Computed properties of TaNbSb2 (Pmm2)

This crystal was built from TaNbP2 (Pmm2; itself made from NbP by substitution) by replacing P by Sb.

The geometry is from r2SCAN (our DFT code, 500 eV cutoff) under symmetry constraints. Values from the hybrid HSE06 (our DFT code), PBEsol (our DFT code) and the machine-learned potential PET-MAD-S 1.6 follow a separate relaxation.

Computing times, on virtual CPUs of a shared AMD EPYC server
Method | k-points | One run
r2SCAN (our DFT code) | 11×11×3 | 2 min on 1 CPU
PBEsol (our DFT code) | 11×11×3 | 69 s on 1 CPU
r2SCAN-L (VASP) | 11×11×3 | not given
r2SCAN+SOC (our DFT code) | 11×11×3 | 2.2 min on 2 CPUs
HSE06 (our DFT code) | 10×10×3 | 76 s on 8 CPUs
PET-MAD-S 1.6 | n/a | under 1 s on 1 CPU
One run is the wall time to compute the 8-atom cell from scratch, at fixed geometry with those k-points, plus any analysis of its bands, orbitals and charges, which differs between methods.

HSE06 tends to make a metal's bands too wide and its moments too large, so a GGA is often nearer to measurement. The density of states is a broadened average over interpolated bands, and can be 20% or more from the value at the Fermi level itself.

{"space_group": "Pmm2 (No. 25)", "abc_angstrom": [3.716, 3.717, 12.277], "angles": [90, 90, 90], "sites": [["Sb", "1a", 0, 0, 0.9188], ["Sb", "1b", 0, 0.5, 0.6689], ["Sb", "1d", 0.5, 0.5, 0.4183], ["Sb", "1c", 0.5, 0, 0.1681], ["Nb", "1a", 0, 0, 0.4993], ["Nb", "1b", 0, 0.5, 0.2479], ["Ta", "1c", 0.5, 0, 0.7498], ["Ta", "1d", 0.5, 0.5, 0.9985]]}

Property | r2SCAN | HSE06 | PBEsol | PET-MAD-S 1.6
Formation energy (eV/atom) | −0.109 | −0.189 | −0.114 | −0.076
Volume per atom (Å³) | 21.19 | 20.81 | 20.67 | 21.38
Bulk modulus (GPa) | n/a | n/a | 144 | 119
Density of states at E_F (states/eV per atom) | 0.23 | 0.17 | 0.24 | n/a
Shear modulus (GPa) | n/a | n/a | 65 | 54
Debye temperature from elasticity (K) | n/a | n/a | 303 | 278
Highest phonon at Γ (cm⁻¹) | 233 | 243 | 243 | 240

It has no band gap in r2SCAN, and the states at the Fermi level are mainly Nb d and Ta d. It has none in HSE06 either.

At 0 K, r2SCAN finds no imaginary vibration at the zone centre.